Relaxed structures: AuCu3

One point defect at a time was put into AuCu3: Cu vacancy (site 1 of 2); Au vacancy. The perfect cell has 32 atoms. Its lattice was held, and the atoms relaxed.

AuCu3 (I4/mmm), relaxed in r2SCAN+SOC:
{"group": "I4/mmm", "cell": {"a": 3.734, "c": 7.456}, "sites": [["Au", "2b", 0, 0, 0.5], ["Cu", "2a", 0, 0, 0], ["Cu", "4d", 0, 0.5, 0.25]]}

A neutral Cu vacancy (site 1 of 2) in AuCu3 (I4/mmm), 32-atom cell, relaxed in r2SCAN:
{"group": "I4/mmm", "cell": {"a": 7.477, "c": 14.927}, "sites": [["Au", "4d", 0, 0.5, 0.25], ["Au", "4e", 0, 0, 0.2506], ["Au", "8h", 0.2431, 0.2431, 0], ["Cu", "2b", 0, 0, 0.5], ["Cu", "4c", 0, 0.5, 0], ["Cu", "8f", 0.25, 0.25, 0.25], ["Cu", "16n", 0, 0.2499, 0.1257], ["Cu", "16n", 0, 0.2501, 0.3767]]}

A neutral Cu vacancy (site 1 of 2) in AuCu3 (I4/mmm), 32-atom cell, relaxed in PBEsol:
{"group": "I4/mmm", "cell": {"a": 7.434, "c": 14.847}, "sites": [["Au", "4d", 0, 0.5, 0.25], ["Au", "4e", 0, 0, 0.2512], ["Au", "8h", 0.2429, 0.2429, 0], ["Cu", "2b", 0, 0, 0.5], ["Cu", "4c", 0, 0.5, 0], ["Cu", "8f", 0.25, 0.25, 0.25], ["Cu", "16n", 0, 0.2493, 0.1258], ["Cu", "16n", 0, 0.2505, 0.3769]]}

A neutral Cu vacancy (site 1 of 2) in AuCu3 (I4/mmm), 32-atom cell, relaxed in r2SCAN+SOC:
{"group": "I4/mmm", "cell": {"a": 7.467, "c": 14.913}, "sites": [["Au", "4d", 0, 0.5, 0.25], ["Au", "4e", 0, 0, 0.2505], ["Au", "8h", 0.2436, 0.2436, 0], ["Cu", "2b", 0, 0, 0.5], ["Cu", "4c", 0, 0.5, 0], ["Cu", "8f", 0.25, 0.25, 0.25], ["Cu", "16n", 0, 0.2497, 0.1255], ["Cu", "16n", 0, 0.2501, 0.3766]]}

A neutral Au vacancy in AuCu3 (I4/mmm), 32-atom cell, relaxed in r2SCAN:
{"group": "I4/mmm", "cell": {"a": 7.477, "c": 14.927}, "sites": [["Au", "2b", 0, 0, 0.5], ["Au", "4c", 0, 0.5, 0], ["Au", "8f", 0.25, 0.25, 0.25], ["Cu", "4d", 0, 0.5, 0.25], ["Cu", "4e", 0, 0, 0.2487], ["Cu", "8h", 0.2429, 0.2429, 0], ["Cu", "16n", 0, 0.2417, 0.1215], ["Cu", "16n", 0, 0.2507, 0.3757]]}

A neutral Au vacancy in AuCu3 (I4/mmm), 32-atom cell, relaxed in PBEsol:
{"group": "I4/mmm", "cell": {"a": 7.434, "c": 14.847}, "sites": [["Au", "2b", 0, 0, 0.5], ["Au", "4c", 0, 0.5, 0], ["Au", "8f", 0.25, 0.25, 0.25], ["Cu", "4d", 0, 0.5, 0.25], ["Cu", "4e", 0, 0, 0.2491], ["Cu", "8h", 0.2433, 0.2433, 0], ["Cu", "16n", 0, 0.2421, 0.1217], ["Cu", "16n", 0, 0.2508, 0.3757]]}

A neutral Au vacancy in AuCu3 (I4/mmm), 32-atom cell, relaxed in r2SCAN+SOC:
{"group": "I4/mmm", "cell": {"a": 7.467, "c": 14.913}, "sites": [["Au", "2b", 0, 0, 0.5], ["Au", "4c", 0, 0.5, 0], ["Au", "8f", 0.25, 0.25, 0.25], ["Cu", "4d", 0, 0.5, 0.25], ["Cu", "4e", 0, 0, 0.2487], ["Cu", "8h", 0.2432, 0.2432, 0], ["Cu", "16n", 0, 0.2422, 0.1217], ["Cu", "16n", 0, 0.2507, 0.3756]]}
